Relaxed structures: NbZrO4

In NbZrO4, one O atom in 16 (next to 2 Zr) was replaced by N or F. All runs used one cell of 24 atoms, in which the atoms and the lattice relaxed.

N substituting for O (next to 2 Zr) in NbZrO4 (P-4m2), 1 in 16, relaxed in PBE (VASP):
24
Lattice="-7.1011 0 0 0 0 -7.2373 -3.5506 -5.2366 3.6186" pbc="T T T"
O -3.551 -1.856 -5.428
O -7.101 -1.487 -5.428
Zr -3.551 -5.204 -3.597
O -8.927 -3.57 -3.593
O -5.275 -3.57 -3.593
O -5.329 -1.037 -3.622
O -1.772 -1.037 -3.622
O -7.101 -4.278 -1.809
O -3.551 -4.128 -1.809
Nb -5.307 -2.627 -1.809
Nb -1.794 -2.627 -1.809
O -7.101 -1.762 -1.809
O -3.551 -1.6 -1.809
Zr -3.551 -5.204 -0.022
O -8.927 -3.57 -0.026
O -5.275 -3.57 -0.026
O -5.329 -1.037 0.003
O -1.772 -1.037 0.003
Zr -7.101 -5.205 0.051
O -3.551 -4.354 1.809
N -7.101 -4.077 1.809
Nb -8.782 -2.634 1.809
Nb -5.42 -2.634 1.809
Zr -7.101 -5.205 3.567

F substituting for O (next to 2 Zr) in NbZrO4 (P-4m2), 1 in 16, relaxed in PBE (VASP):
24
Lattice="-7.021 0 0 0 0 -7.3958 -3.5105 -5.291 3.6979" pbc="T T T"
Nb -5.146 -2.566 -5.547
Nb -1.875 -2.566 -5.547
O -7.021 -2.058 -5.547
O -3.51 -1.274 -5.547
O -8.72 -3.648 -3.714
O -5.322 -3.648 -3.714
O -5.257 -1.047 -3.686
O -1.764 -1.047 -3.686
Zr -7.021 -5.229 -3.535
O -3.51 -4.576 -1.849
O -7.021 -4.041 -1.849
Nb -8.705 -2.616 -1.849
Nb -5.337 -2.616 -1.849
O -3.51 -1.979 -1.849
O -7.021 -1.399 -1.849
Zr -7.021 -5.229 -0.162
O -8.72 -3.648 0.016
O -5.322 -3.648 0.016
O -5.257 -1.047 -0.012
O -1.764 -1.047 -0.012
Zr -3.51 -5.212 0.072
F -7.021 -4.675 1.849
O -3.51 -4.047 1.849
Zr -3.51 -5.212 3.626
